Relaxed structures from a DFT study of P on Zr's site in HfZrO4 (Cmmm)

They can include metastable forms and reference structures, such as a clean host or a free molecule. Learned potentials proposed many of the starting structures, and made any amorphous part.

A periodic cell (Hf24O96PZr23, atomic moments summing to 0.7 μB), relaxed in r2SCAN:
144
Lattice="-13.71 0 0 -6.855 -6.8707 9.7154 -6.855 6.8707 9.7154" pbc="T T T"
Hf -13.659 -0.006 0.008
O -8.976 -0.159 0.308
P -9.822 -0.426 1.62
Zr -3.336 -0.012 1.619
O -8.976 -0.16 2.931
Hf -13.658 -0.006 3.231
Hf -6.75 -0.015 3.225
O -4.749 -0.006 3.235
O -15.788 -0.007 3.252
O -11.688 -0.073 3.38
O -6.883 -1.321 4.833
Zr -10.364 -0.002 4.817
O -6.917 1.305 4.815
O -10.233 2.092 4.839
Zr -13.709 -3.429 4.862
O -17.127 -2.121 4.867
O -10.233 -2.123 4.862
O -13.764 -1.334 4.88
Zr -17.103 -0.008 4.873
O -13.738 1.326 4.869
O -17.127 2.109 4.854
Zr -13.709 3.429 4.852
Hf -17.129 -3.446 6.495
O -15.049 -3.45 6.48
O -12.356 -3.445 6.48
Hf -10.274 -3.426 6.502
O -8.196 -3.435 6.476
O -5.503 -3.444 6.479
O -15.798 0.005 6.498
Hf -13.722 0 6.47
O -11.628 -0.009 6.452
O -8.94 -0.015 6.481
Hf -6.885 0.001 6.474
O -4.786 0.006 6.459
Hf -17.129 3.445 6.452
O -15.052 3.435 6.478
O -12.358 3.427 6.476
Hf -10.274 3.425 6.46
O -8.194 3.421 6.475
O -5.502 3.426 6.474
O -13.772 -5.566 8.14
O -6.884 -5.545 8.085
O -17.088 -4.779 8.115
O -10.272 -4.762 8.101
Zr -13.711 -3.434 8.102
Zr -6.853 -3.442 8.103
O -17.143 -2.115 8.085
O -10.284 -2.116 8.105
O -13.707 -1.327 8.093
O -6.853 -1.32 8.091
Zr -17.167 -0.05 8.097
Zr -10.265 0.003 8.084
O -13.706 1.32 8.097
O -6.857 1.322 8.092
O -17.139 2.108 8.087
O -10.279 2.107 8.092
Zr -13.703 3.426 8.092
Zr -6.854 3.442 8.092
O -17.089 4.748 8.093
O -10.273 4.75 8.087
O -13.737 5.549 8.121
O -6.909 5.537 8.073
Hf -17.124 3.377 9.643
O -12.359 -3.451 9.716
O -19.219 -3.437 9.707
O -15.042 -3.407 9.712
Hf -10.277 -3.442 9.724
O -8.198 -3.429 9.721
O -18.488 0.026 9.722
O -15.797 0.021 9.708
Hf -13.708 -0.009 9.709
O -11.63 -0.003 9.708
O -8.941 -0.002 9.717
Hf -6.862 -0.001 9.717
O -15.048 3.427 9.724
O -12.353 3.428 9.707
Hf -10.271 3.428 9.71
O -8.191 3.419 9.716
O -19.197 3.468 9.719
Hf -13.605 6.856 9.73
O -11.604 6.865 9.719
Hf -17.132 -3.484 9.767
O -20.57 -5.551 11.335
O -13.692 -5.56 11.335
O -10.272 -4.769 11.335
O -17.091 -4.681 11.335
Zr -20.548 -3.445 11.335
Zr -13.717 -3.436 11.335
O -17.145 -2.07 11.335
O -10.289 -2.116 11.335
O -20.56 -1.323 11.335
O -13.706 -1.326 11.335
Zr -17.129 0.006 11.335
Zr -10.301 -0.001 11.335
O -20.563 1.325 11.335
O -13.699 1.311 11.335
O -10.284 2.109 11.335
O -17.143 2.174 11.335
Zr -20.556 3.44 11.335
Zr -13.685 3.41 11.335
O -10.27 4.751 11.335
O -16.999 4.893 11.335
O -20.594 5.542 11.335
O -13.636 5.526 11.335
Hf -17.132 -3.484 12.904
O -21.909 -3.429 12.949
Hf -10.278 -3.442 12.946
O -18.488 0.026 12.947
O -15.048 3.427 12.945
O -12.36 -3.452 12.955
O -19.219 -3.437 12.963
O -15.043 -3.407 12.958
O -22.65 -0.002 12.953
Hf -20.572 -0.001 12.952
O -15.797 0.021 12.961
Hf -13.708 -0.009 12.96
O -11.63 -0.003 12.962
O -21.901 3.419 12.953
Hf -17.124 3.378 13.027
O -12.353 3.428 12.963
Hf -10.271 3.427 12.96
O -19.197 3.468 12.95
Zr -13.712 -3.434 14.568
O -17.143 -2.115 14.585
O -10.284 -2.115 14.565
O -20.563 -1.32 14.579
O -13.707 -1.327 14.577
Zr -17.167 -0.05 14.572
Zr -23.974 0.004 14.587
O -20.567 1.322 14.578
O -13.706 1.321 14.572
O -23.989 2.107 14.578
O -17.138 2.109 14.583
Zr -13.703 3.426 14.578
O -22.65 -0.015 16.189
Hf -20.594 0.001 16.196
O -18.495 0.006 16.21
O -15.798 0.006 16.172
Hf -13.722 0 16.2
O -11.627 -0.009 16.218
Zr -17.103 -0.008 17.797
Zr -24.074 -0.002 17.853
O -25.399 -0.071 19.289
O -15.788 -0.007 19.418

A periodic cell (Hf12O48PZr11, charge +1), relaxed in r2SCAN:
72
Lattice="6.855 -6.8707 0 -6.855 -6.8707 0 0 0 -9.7154" pbc="T T T"
Hf -3.426 -10.236 -9.714
Hf -6.807 -6.87 -9.682
Hf -0.045 -6.872 -9.681
O 2.061 -6.871 -9.709
O 4.797 -6.872 -9.709
Hf -3.427 -3.522 -9.707
O -4.619 -6.874 -9.407
O -2.234 -6.874 -9.405
O -0.019 -12.414 -8.1
Zr 0.002 -10.308 -8.098
O 3.429 -9.063 -8.1
O -3.426 -8.711 -8.101
O 0.023 -8.2 -8.1
P -3.429 -6.896 -8.096
Zr 3.428 -6.876 -8.098
O 0.021 -5.544 -8.099
O -3.425 -5.009 -8.101
O 3.428 -4.676 -8.099
Zr 0.002 -3.435 -8.098
O -0.019 -1.328 -8.1
O -4.619 -6.873 -6.795
O -2.231 -6.873 -6.792
O -1.349 -10.281 -6.483
O 1.351 -10.329 -6.481
Hf -3.426 -10.236 -6.482
Hf -6.809 -6.87 -6.516
Hf -0.043 -6.873 -6.515
O 2.06 -6.871 -6.489
O 4.799 -6.872 -6.49
Hf -3.427 -3.522 -6.492
O -1.348 -3.459 -6.48
O 1.352 -3.412 -6.482
O 0.091 -12.432 -4.884
Zr 0.001 -10.306 -4.869
O 3.43 -9.01 -4.896
O -0.087 -8.18 -4.883
Zr -3.424 -6.874 -4.899
Zr 3.431 -6.877 -4.879
O -0.088 -5.561 -4.884
O 3.43 -4.735 -4.9
Zr 0.003 -3.434 -4.867
O 0.09 -1.309 -4.884
O -3.427 -8.954 -4.847
O -3.427 -4.791 -4.847
O -1.343 -10.356 -3.242
O 1.346 -10.259 -3.242
Hf 3.428 -10.278 -3.241
Hf -6.83 -6.87 -3.244
O -4.735 -6.871 -3.241
O -2.116 -6.871 -3.243
Hf -0.019 -6.871 -3.244
O 2.073 -6.87 -3.242
O 4.785 -6.871 -3.242
O 1.347 -3.487 -3.242
Hf 3.43 -3.464 -3.244
O -1.344 -3.388 -3.243
O 0.091 -12.434 -1.601
Zr 0.002 -10.306 -1.617
O -3.425 -8.956 -1.638
O 3.429 -9.008 -1.587
O -0.087 -8.179 -1.602
Zr -3.426 -6.874 -1.585
Zr 3.43 -6.877 -1.605
O -0.088 -5.563 -1.601
O -3.424 -4.792 -1.637
O 3.429 -4.733 -1.585
Zr 0.002 -3.435 -1.619
O 0.089 -1.308 -1.601
O -1.348 -10.281 -0.002
O 1.35 -10.33 -0.003
O -1.346 -3.459 -0.003
O 1.35 -3.411 -0.002

A periodic cell (Hf24O96PZr23, charge -1), relaxed in r2SCAN:
144
Lattice="-13.71 0 0 -6.855 -6.8707 9.7154 -6.855 6.8707 9.7154" pbc="T T T"
Hf -13.703 -0.001 0.002
O -2.113 -0.003 0.004
P -9.963 -0.377 1.619
Zr -3.423 -0.008 1.619
O -8.971 -0.196 2.979
O -15.823 -0.003 3.235
Hf -13.703 -0.001 3.236
Hf -6.827 -0.026 3.221
O -4.785 -0.005 3.249
O -11.768 -0.059 3.544
O -6.879 -1.326 4.848
Zr -10.307 0.01 4.795
O -6.935 1.305 4.818
O -10.219 2.114 4.836
Zr -13.708 -3.424 4.858
O -17.132 -2.119 4.865
O -10.226 -2.121 4.867
O -13.82 -1.34 4.887
Zr -17.119 -0.005 4.865
O -13.794 1.338 4.875
O -17.132 2.113 4.855
Zr -13.721 3.432 4.852
O -15.049 -3.452 6.479
O -5.503 -3.452 6.489
Hf -17.128 -3.44 6.499
O -12.359 -3.437 6.478
Hf -10.274 -3.426 6.489
O -8.197 -3.429 6.473
O -15.805 0.014 6.495
Hf -13.713 0.002 6.462
O -11.63 -0.003 6.463
O -8.934 -0.009 6.502
Hf -6.881 0.003 6.478
O -4.789 0.018 6.463
Hf -17.129 3.445 6.466
O -15.052 3.442 6.482
O -12.358 3.419 6.465
Hf -10.273 3.43 6.456
O -8.194 3.418 6.475
O -5.504 3.434 6.476
O -13.789 -5.565 8.136
O -6.938 -5.533 8.078
O -17.075 -4.757 8.117
O -10.277 -4.758 8.1
Zr -13.713 -3.435 8.1
Zr -6.865 -3.439 8.103
O -17.143 -2.098 8.075
O -10.286 -2.115 8.104
O -13.713 -1.326 8.092
O -6.856 -1.319 8.092
Zr -17.159 -0.022 8.095
Zr -10.283 0.004 8.074
O -13.704 1.318 8.096
O -6.857 1.327 8.095
O -17.137 2.118 8.093
O -10.28 2.114 8.094
Zr -13.697 3.424 8.089
Zr -6.852 3.446 8.096
O -17.084 4.75 8.088
O -10.277 4.752 8.089
O -13.733 5.545 8.106
O -6.964 5.531 8.067
O -19.221 -3.431 9.701
O -15.04 -3.388 9.709
O -12.362 -3.449 9.715
Hf -10.281 -3.439 9.72
O -8.203 -3.428 9.729
O -18.494 0.03 9.718
O -15.796 0.027 9.711
Hf -13.714 -0.01 9.711
O -11.635 -0.001 9.711
O -8.944 0.003 9.719
Hf -6.865 0.002 9.713
Hf -17.11 3.42 9.672
O -15.031 3.401 9.712
O -12.349 3.422 9.708
Hf -10.269 3.432 9.71
O -8.189 3.422 9.724
O -19.194 3.479 9.717
Hf -13.682 6.845 9.733
Hf -17.131 -3.449 9.764
O -15.826 6.675 9.975
O -13.714 -5.557 11.335
O -20.563 -5.549 11.335
O -10.291 -4.764 11.335
O -17.08 -4.61 11.335
Zr -20.543 -3.438 11.335
Zr -13.72 -3.44 11.334
O -10.294 -2.115 11.335
O -17.154 -2.038 11.335
O -20.56 -1.317 11.335
O -13.707 -1.328 11.335
Zr -17.141 0.028 11.335
Zr -10.295 -0.001 11.335
O -20.561 1.328 11.335
O -13.697 1.311 11.335
O -10.285 2.112 11.335
O -17.153 2.163 11.335
Zr -20.543 3.445 11.335
Zr -13.69 3.412 11.335
O -16.925 4.815 11.335
O -10.284 4.752 11.335
O -13.624 5.516 11.335
O -20.583 5.55 11.335
O -21.913 -3.427 12.94
Hf -17.131 -3.449 12.905
O -21.9 3.422 12.945
O -19.222 -3.431 12.969
O -15.04 -3.388 12.959
O -12.362 -3.449 12.955
Hf -10.281 -3.439 12.95
O -22.654 0.003 12.951
Hf -20.576 0.002 12.957
O -18.494 0.03 12.952
O -15.796 0.027 12.959
Hf -13.714 -0.01 12.959
O -11.635 -0.001 12.959
Hf -17.11 3.42 12.998
O -15.031 3.401 12.957
O -12.35 3.422 12.962
Hf -10.27 3.432 12.959
O -19.194 3.48 12.953
Zr -13.713 -3.435 14.569
O -17.142 -2.098 14.595
O -10.286 -2.115 14.566
O -20.566 -1.318 14.577
O -13.713 -1.327 14.578
Zr -23.992 0.004 14.596
Zr -17.159 -0.022 14.575
O -20.567 1.328 14.575
O -13.705 1.317 14.574
O -23.99 2.114 14.576
O -17.137 2.118 14.577
Zr -13.698 3.424 14.581
O -22.643 -0.008 16.169
Hf -20.59 0.003 16.192
O -18.499 0.018 16.206
O -15.805 0.014 16.174
Hf -13.713 0.001 16.208
O -11.629 -0.002 16.205
Zr -17.12 -0.005 17.805
Zr -24.018 0.01 17.875
O -25.478 -0.058 19.127
O -18.495 -0.005 19.421

A periodic cell (Hf12O48PZr11, charge -1), relaxed in r2SCAN:
72
Lattice="6.855 -6.8707 0 -6.855 -6.8707 0 0 0 -9.7154" pbc="T T T"
O 1.337 -10.338 -9.702
O -1.366 -3.499 -9.712
Hf 3.415 -3.436 -9.678
O -4.796 -6.721 -9.646
O -0.064 -12.416 -8.101
Zr -0.037 -10.297 -8.1
O -3.466 -9.156 -8.095
O 3.439 -9.075 -8.098
O -0.023 -8.199 -8.098
Zr 3.414 -6.916 -8.115
O 0.027 -5.559 -8.106
O 3.437 -4.853 -8.099
Zr 0.003 -3.452 -8.101
O 0.015 -1.334 -8.1
O -3.544 -4.891 -8.031
P -3.627 -6.515 -7.917
O -4.69 -6.691 -6.68
O -1.348 -10.336 -6.462
O 1.335 -10.307 -6.49
Hf -0.037 -6.867 -6.487
O 2.095 -6.921 -6.482
O 4.794 -6.922 -6.48
Hf 6.825 -6.866 -6.506
O -1.365 -3.47 -6.481
O 1.325 -3.488 -6.478
Hf 3.415 -3.439 -6.518
Hf 3.412 -10.285 -6.415
O -2.032 -6.729 -6.316
O 0.023 -12.438 -4.878
Zr -0.002 -10.314 -4.862
O -3.46 -8.993 -4.881
O 3.426 -9.002 -4.855
O 0.011 -8.216 -4.87
Zr 3.42 -6.856 -4.859
Zr 0.006 -3.463 -4.863
O 0.083 -1.331 -4.914
Zr -3.358 -6.893 -4.821
O 0.081 -5.553 -4.838
O -3.469 -4.756 -4.84
O 3.428 -4.789 -4.829
Hf -6.804 -6.901 -3.254
O 4.802 -6.936 -3.259
O -1.352 -10.297 -3.246
O 1.341 -10.318 -3.246
O -4.772 -6.874 -3.247
O -2.06 -6.882 -3.243
Hf 0.014 -6.899 -3.241
O 2.109 -6.933 -3.245
Hf -3.438 -3.463 -3.228
O -1.352 -3.44 -3.247
O 1.338 -3.422 -3.246
Hf 3.417 -3.442 -3.238
O 0.112 -5.551 -1.665
O 3.432 -4.795 -1.659
O -0.018 -12.435 -1.648
Zr -0.004 -10.321 -1.625
O -3.47 -9.013 -1.609
O 3.43 -9.021 -1.592
O 0.073 -8.229 -1.641
Zr 3.458 -6.865 -1.626
O -3.459 -4.762 -1.634
Zr 0.002 -3.466 -1.625
O 0.041 -1.342 -1.611
Zr -3.448 -6.904 -1.506
O -1.949 -6.808 -0.277
O -1.347 -10.323 -0.023
Hf -6.831 -6.868 -0.009
Hf -0.012 -6.88 -0.015
O 2.118 -6.921 -0.014
O 4.787 -6.918 -0.005
Hf -3.445 -3.457 -0.04
O 1.323 -3.477 -0.008

A periodic cell (Hf12O48PZr11, atomic moments summing to 0.7 μB), relaxed in r2SCAN:
72
Lattice="6.855 -6.8707 0 -6.855 -6.8707 0 0 0 -9.7154" pbc="T T T"
Hf 6.741 -6.884 -9.709
O 4.74 -6.847 -9.713
Hf -3.464 -3.489 -9.681
O 1.317 -3.436 -9.708
O -4.744 -7.024 -9.413
O -0.038 -12.425 -8.103
Zr -0.025 -10.299 -8.099
O 3.403 -8.943 -8.103
O -3.579 -8.843 -8.103
O 0.01 -8.199 -8.104
P -3.9 -7.294 -8.102
Zr 3.31 -6.875 -8.101
O -0.027 -5.559 -8.103
O -3.487 -4.678 -8.103
O 3.405 -4.699 -8.103
Zr -0.06 -3.467 -8.106
O -0.094 -1.34 -8.102
O -4.745 -7.025 -6.792
O -1.394 -10.28 -6.486
O 1.305 -10.29 -6.484
Hf -0.073 -6.884 -6.484
Hf 6.742 -6.882 -6.497
O 2.069 -6.849 -6.463
O 4.742 -6.849 -6.493
Hf -3.462 -3.489 -6.525
O -1.373 -3.438 -6.465
O 1.315 -3.435 -6.499
Hf 3.389 -3.495 -6.422
O -2.041 -6.948 -6.328
O 0.05 -12.432 -4.905
Zr -0.017 -10.294 -4.867
O -3.5 -8.993 -4.867
Zr -3.376 -6.871 -4.888
Zr 3.414 -6.925 -4.852
O 0.003 -5.541 -4.857
O -3.499 -4.783 -4.88
O 3.401 -4.759 -4.863
Zr -0.025 -3.445 -4.861
O 0.013 -1.315 -4.883
O 3.402 -8.988 -4.84
O 0.04 -8.205 -4.837
O -1.38 -10.32 -3.247
O 1.313 -10.334 -3.247
Hf 3.391 -10.324 -3.246
Hf -6.803 -6.864 -3.245
O -4.778 -6.893 -3.245
O -2.098 -6.885 -3.244
Hf 0.014 -6.862 -3.246
O 4.785 -6.853 -3.246
O 2.082 -6.847 -3.246
O -1.379 -3.449 -3.245
O 1.32 -3.438 -3.244
Hf 3.39 -3.416 -3.245
O 3.401 -8.989 -1.652
O 0.041 -8.205 -1.655
O 0.05 -12.432 -1.584
Zr -0.019 -10.293 -1.628
O -3.499 -8.993 -1.623
Zr -3.377 -6.871 -1.598
Zr 3.414 -6.925 -1.641
O 0.005 -5.541 -1.636
O -3.502 -4.783 -1.611
O 3.403 -4.759 -1.628
Zr -0.027 -3.446 -1.627
O 0.012 -1.315 -1.607
O -2.039 -6.948 -0.162
Hf 3.389 -3.496 -0.07
O -1.392 -10.28 -0.004
O 1.301 -10.29 -0.007
Hf -0.072 -6.882 -0.008
O 2.071 -6.849 -0.028
O -1.376 -3.438 -0.027

A periodic cell (Hf12O48PZr11, charge +1), relaxed in HSE06:
72
Lattice="6.855 -6.8707 0 -6.855 -6.8707 0 0 0 -9.7154" pbc="T T T"
O -1.318 -10.316 -9.697
Hf 0.123 -6.874 -9.682
Hf -3.404 -3.461 -9.674
O -2.443 -6.932 -9.114
O 0.023 -12.423 -8.126
Zr 0.055 -10.328 -8.107
O 3.45 -8.898 -8.104
O 0.073 -8.211 -8.112
Zr 3.491 -6.873 -8.12
O 0.019 -5.553 -8.092
O 3.45 -4.736 -8.107
O -3.376 -4.611 -8.1
Zr 0.014 -3.439 -8.106
O -0.007 -1.333 -8.124
O -3.291 -8.921 -7.995
P -3.079 -7.384 -7.766
O -4.356 -6.935 -6.982
O -2.033 -7.12 -6.627
Hf 6.823 -6.882 -6.555
O -1.296 -10.347 -6.47
O 1.367 -10.263 -6.489
Hf 0.119 -6.893 -6.48
O 2.145 -6.84 -6.493
O 4.817 -6.846 -6.471
Hf -3.385 -3.462 -6.53
O 1.386 -3.47 -6.507
O -1.282 -3.393 -6.462
Hf 3.471 -3.562 -6.405
O 0.18 -12.438 -4.939
Zr 0.068 -10.31 -4.872
O -3.454 -8.978 -4.889
O 0.053 -8.196 -4.857
O -0.011 -5.558 -4.89
O -3.425 -4.813 -4.902
Zr 0.061 -3.436 -4.875
O 0.155 -1.312 -4.927
O 3.446 -8.974 -4.827
Zr -3.435 -6.873 -4.774
Zr 3.414 -6.931 -4.835
O 3.451 -4.785 -4.811
O -1.309 -10.305 -3.288
Hf -6.827 -6.863 -3.278
O -2.097 -6.891 -3.323
O 4.789 -6.858 -3.291
O -1.3 -3.449 -3.287
Hf -3.394 -10.265 -3.229
O 1.364 -10.319 -3.219
O -4.717 -6.885 -3.203
Hf -0.022 -6.864 -3.231
O 2.089 -6.855 -3.227
Hf -3.394 -3.458 -3.238
O 1.367 -3.449 -3.22
O -0.057 -12.402 -1.68
O 3.459 -8.966 -1.671
Zr 3.484 -6.911 -1.662
O -0.082 -1.339 -1.698
Zr -0.008 -10.315 -1.628
O -3.315 -8.965 -1.594
O -0.103 -8.174 -1.585
O -0.114 -5.563 -1.575
O -3.324 -4.79 -1.599
O 3.46 -4.752 -1.622
Zr -0.01 -3.419 -1.629
Zr -3.475 -6.862 -1.474
O -4.914 -6.938 -0.262
O 1.345 -10.295 -0.043
O 2.102 -6.845 -0.026
O 4.739 -6.846 -0.027
Hf 3.456 -3.489 -0.048
O -1.298 -3.398 -0.005
O 1.37 -3.417 -0.014
Hf 0.002 -0.008 -0.049

A periodic cell (Hf12O48PZr11, net moment 1 μB), relaxed in HSE06:
72
Lattice="6.855 -6.8707 0 -6.855 -6.8707 0 0 0 -9.7154" pbc="T T T"
O -1.307 -10.306 -9.709
Hf 0.122 -6.885 -9.708
O 2.129 -6.85 -9.714
Hf -3.392 -3.486 -9.683
O -2.121 -7.021 -9.41
O 0.025 -12.424 -8.103
Zr 0.057 -10.34 -8.106
O 3.453 -8.936 -8.103
O -3.277 -8.834 -8.103
O 0.091 -8.217 -8.103
P -2.968 -7.285 -8.102
Zr 3.545 -6.879 -8.101
O 0.041 -5.548 -8.104
O -3.367 -4.672 -8.103
O 3.451 -4.71 -8.103
Zr 0.023 -3.427 -8.099
O -0.008 -1.335 -8.104
O -2.119 -7.021 -6.796
O -1.304 -10.306 -6.498
O 1.359 -10.308 -6.466
Hf -6.776 -6.885 -6.481
Hf 0.122 -6.883 -6.498
O 4.776 -6.85 -6.465
O 2.128 -6.849 -6.491
Hf -3.393 -3.486 -6.523
O -1.292 -3.423 -6.483
O 1.383 -3.412 -6.486
Hf 3.466 -3.495 -6.424
O -4.804 -6.948 -6.316
O -0.006 -12.404 -4.856
Zr 0.026 -10.317 -4.861
O -3.355 -8.987 -4.869
O -0.011 -8.192 -4.884
Zr -3.488 -6.872 -4.884
Zr 3.445 -6.924 -4.852
O -0.046 -5.556 -4.905
O -3.357 -4.792 -4.88
O 3.453 -4.763 -4.864
Zr 0.017 -3.423 -4.867
O 3.452 -8.979 -4.838
O -0.041 -1.343 -4.836
Hf -3.391 -10.286 -3.245
O -1.309 -10.307 -3.244
O 1.366 -10.319 -3.244
O -4.75 -6.885 -3.246
O -2.087 -6.894 -3.245
Hf -0.049 -6.865 -3.246
O 2.086 -6.855 -3.246
Hf 6.84 -6.863 -3.245
O 4.761 -6.848 -3.246
Hf -3.392 -3.453 -3.245
O -1.302 -3.465 -3.247
O 1.367 -3.45 -3.247
O 3.453 -8.98 -1.652
O -0.041 -1.344 -1.655
O -0.007 -12.403 -1.636
Zr 0.026 -10.317 -1.627
O -3.358 -8.987 -1.621
O -0.011 -8.192 -1.608
Zr -3.487 -6.872 -1.606
Zr 3.445 -6.924 -1.641
O -0.046 -5.557 -1.585
O -3.355 -4.792 -1.611
O 3.451 -4.764 -1.626
Zr 0.018 -3.424 -1.627
O -4.805 -6.946 -0.176
Hf 3.465 -3.495 -0.067
O 1.362 -10.309 -0.025
Hf -6.777 -6.883 -0.01
O 4.774 -6.851 -0.025
O -1.288 -3.422 -0.007
O 1.38 -3.413 -0.004

A periodic cell (Hf12O48PZr11, charge -1), relaxed in HSE06:
72
Lattice="6.855 -6.8707 0 -6.855 -6.8707 0 0 0 -9.7154" pbc="T T T"
Hf -3.429 -10.256 -9.706
O -1.341 -10.266 -9.691
Hf -3.429 -3.45 -9.663
O 1.339 -3.396 -9.69
O 0.024 -12.425 -8.088
Zr 0.017 -10.322 -8.089
O 3.427 -8.896 -8.085
O 0.029 -8.216 -8.096
Zr 3.425 -6.843 -8.121
O -0.026 -5.553 -8.087
O 3.427 -4.701 -8.084
O -3.429 -4.596 -8.076
Zr -0.018 -3.452 -8.088
O -0.032 -1.345 -8.096
O -3.429 -8.873 -7.92
P -3.43 -7.218 -7.677
O -1.336 -10.33 -6.467
O 1.325 -10.276 -6.46
O -4.662 -7.08 -6.513
O -2.192 -7.079 -6.508
Hf 0 -6.902 -6.5
O 2.076 -6.841 -6.473
O 4.777 -6.841 -6.473
O 1.334 -3.458 -6.466
Hf -3.429 -3.439 -6.504
O -1.327 -3.405 -6.461
Hf -0.004 -0.031 -6.5
Hf 3.427 -3.501 -6.387
O 0.06 -12.425 -4.9
Zr 0.004 -10.313 -4.852
O 0.009 -8.208 -4.863
O -0.062 -5.554 -4.9
O -3.428 -4.783 -4.869
Zr -0.007 -3.443 -4.852
O -0.01 -1.337 -4.863
O -3.428 -9.005 -4.811
O 3.427 -8.961 -4.819
Zr 3.426 -6.906 -4.848
O 3.427 -4.783 -4.815
Zr -3.426 -6.874 -4.725
Hf 0 -13.733 -3.24
O -1.335 -10.318 -3.238
O 1.332 -10.335 -3.239
O -4.785 -6.882 -3.248
O -2.07 -6.882 -3.245
Hf 0 -6.862 -3.242
O 2.096 -6.829 -3.249
O 4.758 -6.828 -3.249
O -1.334 -3.465 -3.238
Hf -3.429 -3.438 -3.22
O 1.333 -3.447 -3.239
Hf 3.427 -3.436 -3.193
O 0.091 -8.215 -1.666
O -0.092 -1.346 -1.666
O -0.053 -12.397 -1.638
Zr 0.002 -10.302 -1.614
O -3.43 -8.993 -1.62
O 3.427 -8.95 -1.646
Zr 3.427 -6.882 -1.609
O 0.054 -5.527 -1.638
O -3.43 -4.737 -1.604
Zr -0.002 -3.432 -1.614
Zr -3.431 -6.846 -1.47
O 3.426 -4.733 -1.544
O -4.896 -6.962 -0.199
O -1.959 -6.96 -0.205
O 1.321 -10.303 -0.002
Hf -6.832 -6.884 -0.021
Hf -0.022 -6.884 -0.019
O 2.111 -6.845 0
O 4.743 -6.845 0
O -1.323 -3.433 -0.003

A periodic cell (Hf12O48PZr11, charge +1), relaxed in DD-RSH-CAM:
72
Lattice="6.855 -6.8707 0 -6.855 -6.8707 0 0 0 -9.7154" pbc="T T T"
O -1.312 -10.314 -9.701
Hf 0.136 -6.875 -9.687
Hf -3.404 -3.45 -9.681
O -2.476 -6.94 -9.101
O 0.014 -12.427 -8.123
Zr 0.053 -10.33 -8.108
O 3.451 -8.89 -8.104
O 0.082 -8.21 -8.117
Zr 3.485 -6.868 -8.121
O 0.032 -5.56 -8.096
O 3.449 -4.728 -8.104
O -3.377 -4.58 -8.1
Zr 0.016 -3.442 -8.107
O -0.012 -1.333 -8.121
O -3.273 -8.93 -7.981
P -3.066 -7.405 -7.759
O -4.323 -6.947 -6.989
O -2.027 -7.139 -6.631
Hf 6.807 -6.884 -6.552
O -1.293 -10.348 -6.469
O 1.358 -10.268 -6.487
Hf 0.122 -6.897 -6.483
O 2.148 -6.845 -6.491
O 4.807 -6.846 -6.475
Hf -3.39 -3.452 -6.524
O 1.38 -3.466 -6.501
O -1.278 -3.4 -6.466
Hf 3.468 -3.559 -6.402
O 0.15 -12.442 -4.934
Zr 0.062 -10.31 -4.87
O -3.445 -8.978 -4.882
O 0.054 -8.196 -4.858
O -0.009 -5.562 -4.892
O -3.418 -4.809 -4.901
Zr 0.054 -3.437 -4.874
O 0.125 -1.312 -4.924
O 3.448 -8.972 -4.821
Zr -3.41 -6.871 -4.775
Zr 3.414 -6.93 -4.835
O 3.452 -4.781 -4.81
O -1.306 -10.298 -3.28
Hf -6.827 -6.867 -3.274
O -2.093 -6.887 -3.321
O 4.783 -6.855 -3.291
O -1.297 -3.459 -3.281
Hf -3.395 -10.266 -3.227
O 1.36 -10.325 -3.224
O -4.707 -6.882 -3.217
Hf -0.014 -6.865 -3.233
O 2.1 -6.852 -3.23
Hf -3.393 -3.456 -3.237
O 1.363 -3.443 -3.224
O -0.063 -12.404 -1.68
O 3.459 -8.962 -1.676
Zr 3.489 -6.91 -1.662
O -0.088 -1.339 -1.696
Zr -0.002 -10.318 -1.629
O -3.325 -8.962 -1.593
O -0.078 -8.174 -1.589
O -0.087 -5.565 -1.579
O -3.334 -4.785 -1.598
O 3.459 -4.746 -1.619
Zr -0.007 -3.416 -1.63
Zr -3.493 -6.857 -1.479
O -4.934 -6.934 -0.29
O 1.341 -10.298 -0.039
Hf 6.84 -6.88 -0.048
O 2.109 -6.847 -0.029
O 4.73 -6.846 -0.025
Hf 3.458 -3.487 -0.047
O -1.291 -3.404 -0.006
O 1.369 -3.413 -0.011
